Relaxed structures: AgNCO

The amount of Ge in AgNCO was varied, by putting it in place of one C atom in cells of 64, 32 and 16 atoms. In each cell the atoms and the lattice relaxed.

AgNCO (P21/m), relaxed in HSE06+D3(BJ):
{"group": "P2_1/m", "cell": {"a": 3.391, "b": 6.373, "c": 5.546, "beta": 90.32}, "sites": [["Ag", "2a", 0, 0, 0], ["C", "2e", 0.3128, 0.25, 0.5789], ["N", "2e", 0.1799, 0.25, 0.7778], ["O", "2e", 0.4467, 0.25, 0.3831]]}

Ge substituting for C in AgNCO (P21/m), 6.25% Ge, relaxed in r2SCAN+D3(BJ):
64
Lattice="6.6126 -6.1652 5.719 -6.6126 -6.1652 -5.719 6.5348 6.1652 -5.6077" pbc="T T T"
C 0.947 -1.541 -8.866
C 2.277 1.586 -8.016
O 1.391 -1.541 -7.765
N -3.854 -4.654 -7.059
N -0.604 -4.612 -7.008
N 2.732 -4.534 -6.921
N 2.732 1.452 -6.921
Ag -6.581 -6.164 -5.704
Ag -0.02 -3.093 -5.684
Ag -0.02 0.011 -5.684
Ag 3.211 -6.153 -5.607
Ag 3.317 -3.051 -5.566
Ag 3.317 -0.032 -5.566
N 0.469 -1.541 -4.357
N 6.779 -1.541 -4.449
N 7.121 4.624 -4.261
N 3.715 -1.541 -4.165
O -1.512 -4.463 -3.587
O 5.107 -4.723 -3.494
O 1.837 -4.62 -3.539
O 1.837 1.538 -3.539
O 5.107 1.64 -3.494
O 8.427 -4.401 -3.381
O 8.427 1.319 -3.381
C -2.312 -7.707 -3.266
C 1 -7.707 -3.254
C 4.233 -7.707 -3.175
C 0.923 -1.541 -3.247
Ge 7.94 -1.541 -3.217
C 4.252 -1.541 -3.097
C -1.024 -4.503 -2.504
C 5.561 -4.68 -2.4
C 2.296 -4.604 -2.445
C 2.296 1.521 -2.445
C 5.561 1.598 -2.4
C 8.89 1.497 -2.297
O -1.859 -7.707 -2.17
O 1.487 -7.707 -2.17
O 4.634 -7.707 -2.054
O 1.358 -1.541 -2.146
O 4.742 -1.541 -2.014
O 8.248 -1.541 -1.578
N -0.54 -4.534 -1.411
N 2.759 -4.594 -1.34
N 6.009 -4.636 -1.289
Ag -0.037 -9.298 -0.123
Ag -0.037 -6.116 -0.122
Ag 3.165 -9.203 -0.017
Ag 3.165 -6.21 -0.017
Ag 0.032 -3.084 0.015
Ag 3.32 -3.081 0.007
Ag 6.628 -3.055 -0.028
Ag 3.32 -0.001 0.007
Ag 6.628 -0.027 -0.028
Ag 9.824 -3.095 0.112
N 3.847 -1.541 1.344
N 7.125 -1.541 1.373
N 10.459 -1.541 1.412
N 3.387 -7.707 1.589
O 5.1 -4.785 2.132
C 4.189 -7.707 2.512
C 5.589 -4.745 3.215
O 4.877 -7.707 3.452
N 6.072 -4.714 4.308

Ge substituting for C in AgNCO (P21/m), 6.25% Ge, relaxed in rVV10:
64
Lattice="6.5123 -6.4023 5.5817 -6.5123 -6.4023 -5.5817 6.7568 6.4023 -5.8444" pbc="T T T"
O 2.109 1.761 -9.269
C 1.148 -1.601 -8.966
C 2.601 1.623 -8.18
O 1.622 -1.601 -7.867
N -0.252 -4.801 -7.085
N 3.104 -4.73 -7.087
N 3.104 1.529 -7.087
N -3.553 -4.786 -7.007
Ag 3.438 -6.39 -5.762
Ag 3.438 3.189 -5.762
Ag 0.125 -3.214 -5.736
Ag 3.458 -3.167 -5.716
Ag 3.458 -0.034 -5.716
Ag -6.47 -6.393 -5.567
N 6.732 -1.601 -4.633
N 7.174 4.802 -4.493
N 0.437 -1.601 -4.399
N 3.706 -1.601 -4.314
O 5.26 -4.892 -3.691
O 8.622 1.441 -3.687
O 5.26 1.691 -3.691
O 1.966 -4.824 -3.618
O -1.397 -4.636 -3.585
O 1.966 1.623 -3.618
Ge 8.002 -1.601 -3.448
C 1.033 -8.003 -3.298
C 4.324 -8.003 -3.31
C 0.947 -1.601 -3.299
C -2.316 -8.003 -3.234
C 4.265 -1.601 -3.243
C 5.752 -4.848 -2.601
C 5.752 1.647 -2.601
C 9.113 1.578 -2.598
C 2.453 -4.819 -2.525
C -0.885 -4.686 -2.501
C 2.453 1.618 -2.525
O 1.547 -8.003 -2.215
O 4.771 -8.003 -2.195
O 1.418 -1.601 -2.201
O 4.764 -1.601 -2.152
O -1.841 -8.003 -2.136
O 8.377 -1.601 -1.792
N 6.261 -4.803 -1.504
N 2.959 -4.817 -1.425
N -0.358 -4.732 -1.414
Ag 6.637 -6.389 -0.155
Ag 6.686 -3.169 -0.209
Ag 6.686 -0.032 -0.209
Ag -0.071 -9.619 -0.116
Ag 3.241 -9.552 -0.082
Ag 3.241 -6.454 -0.082
Ag -0.071 -6.386 -0.116
Ag 3.339 -3.216 -0.086
Ag 3.339 0.015 -0.086
Ag 0.043 -3.21 0.015
N 3.705 -1.601 1.241
N 7.01 -1.601 1.2
N 10.384 -1.601 1.152
N 3.344 -8.003 1.482
O 5.116 -4.968 1.997
C 4.142 -8.003 2.421
C 5.628 -4.917 3.08
O 4.819 -8.003 3.386
N 6.154 -4.871 4.167

Ge substituting for C in AgNCO (P21/m), 12.5% Ge, relaxed in r2SCAN+D3(BJ):
32
Lattice="-0.2054 6.0561 -5.7695 -0.2054 -6.0561 -5.7695 -6.8228 0 -6.0169" pbc="T T T"
C -6.088 -1.514 -15.097
O -5.602 -1.514 -14.015
N -4.43 1.418 -12.964
Ag -3.838 3.033 -11.708
Ag -3.744 -2.989 -11.583
Ag -3.744 -0.039 -11.583
Ag -0.463 0.004 -11.495
N -5.975 -1.514 -10.945
N -6.351 4.542 -10.43
N -2.968 -1.514 -10.242
O -5.098 -4.415 -9.403
O -5.098 1.387 -9.403
O -1.808 1.527 -9.328
Ge -6.041 -1.514 -9.243
C -2.561 -1.514 -9.116
O -1.699 4.542 -8.45
C -4.649 -4.537 -8.307
C -4.649 1.509 -8.307
C -1.401 1.54 -8.214
O -2.143 -1.514 -8.004
O -5.455 -1.514 -7.701
N -4.224 1.61 -7.194
N -1.018 -4.595 -7.078
N -1.018 1.567 -7.078
Ag -0.212 -3.038 -5.909
Ag -3.633 -0.005 -5.938
Ag -0.212 0.01 -5.909
Ag -0.257 3.024 -5.726
N -2.903 -1.514 -4.612
C -2.219 -1.514 -3.643
O -1.603 1.501 -3.559
C -1.195 1.488 -2.444

Ge substituting for C in AgNCO (P21/m), 12.5% Ge, relaxed in rVV10:
32
Lattice="-0.0872 6.2745 -5.7963 -0.0872 -6.2745 -5.7963 -6.794 0 -5.9061" pbc="T T T"
C -5.889 -1.569 -15.036
O -5.339 -1.569 -13.973
N -4.128 1.442 -12.951
Ag -3.659 3.131 -11.717
Ag -3.546 -3.083 -11.555
Ag -3.546 -0.055 -11.555
Ag -0.237 -0.004 -11.545
N -5.885 -1.569 -10.874
N -6.353 4.706 -10.316
N -2.89 -1.569 -10.188
O -4.973 -4.659 -9.369
O -4.973 1.521 -9.369
O -1.658 1.606 -9.363
Ge -5.974 -1.569 -9.134
C -2.43 -1.569 -9.071
O -1.599 4.706 -8.451
C -4.501 -4.759 -8.27
C -4.501 1.622 -8.27
C -1.214 1.614 -8.25
O -1.973 -1.569 -7.963
O -5.321 -1.569 -7.58
N -4.041 1.695 -7.155
N -0.782 -4.77 -7.121
N -0.782 1.632 -7.121
Ag -0.096 -3.152 -5.928
Ag -3.571 0.006 -5.921
Ag -0.096 0.014 -5.928
Ag -0.15 3.142 -5.748
N -2.941 -1.569 -4.599
C -2.246 -1.569 -3.623
O -1.571 1.532 -3.567
C -1.127 1.523 -2.454
